Relaxed structures: Ba3FeN3

Biaxial strain was applied to Ba3FeN3 in the (0001) plane. Positive strain is tensile. Indices refer to the conventional cell of the ordered crystal (P63/m). The atoms and the rest of the lattice relaxed, so that the only stress is the imposed one.

Ba3FeN3 (P63/m), -1.5% biaxial strain in the (0001) plane, spin-polarized, relaxed in PBEsol (VASP):
{"group": "P6_3/m", "cell": {"a": 7.842, "c": 5.634}, "sites": [["Ba", "6h", 0.0934, 0.7297, 0.75], ["Fe", "2c", "1/3", "2/3", 0.25], ["N", "6h", 0.1231, 0.6837, 0.25]]}

Ba3FeN3 (P63/m), -3% biaxial strain in the (0001) plane, spin-polarized, relaxed in PBEsol (VASP):
{"group": "P6_3/m", "cell": {"a": 7.723, "c": 5.695}, "sites": [["Ba", "6h", 0.0966, 0.7328, 0.75], ["Fe", "2c", "1/3", "2/3", 0.25], ["N", "6h", 0.1216, 0.686, 0.25]]}

Ba3FeN3 (P63/m), -4.5% biaxial strain in the (0001) plane, spin-polarized, relaxed in PBEsol (VASP):
{"group": "P6_3/m", "cell": {"a": 7.603, "c": 5.754}, "sites": [["Ba", "6h", 0.099, 0.7351, 0.75], ["Fe", "2c", "1/3", "2/3", 0.25], ["N", "6h", 0.1204, 0.6886, 0.25]]}

Ba3FeN3 (P63/m), -4.5% biaxial strain in the (0001) plane, other dimensions held, spin-polarized, relaxed in PBEsol (VASP):
{"group": "P6_3/m", "cell": {"a": 7.603, "c": 5.577}, "sites": [["Ba", "6h", 0.0996, 0.7362, 0.75], ["Fe", "2c", "1/3", "2/3", 0.25], ["N", "6h", 0.1192, 0.6857, 0.25]]}
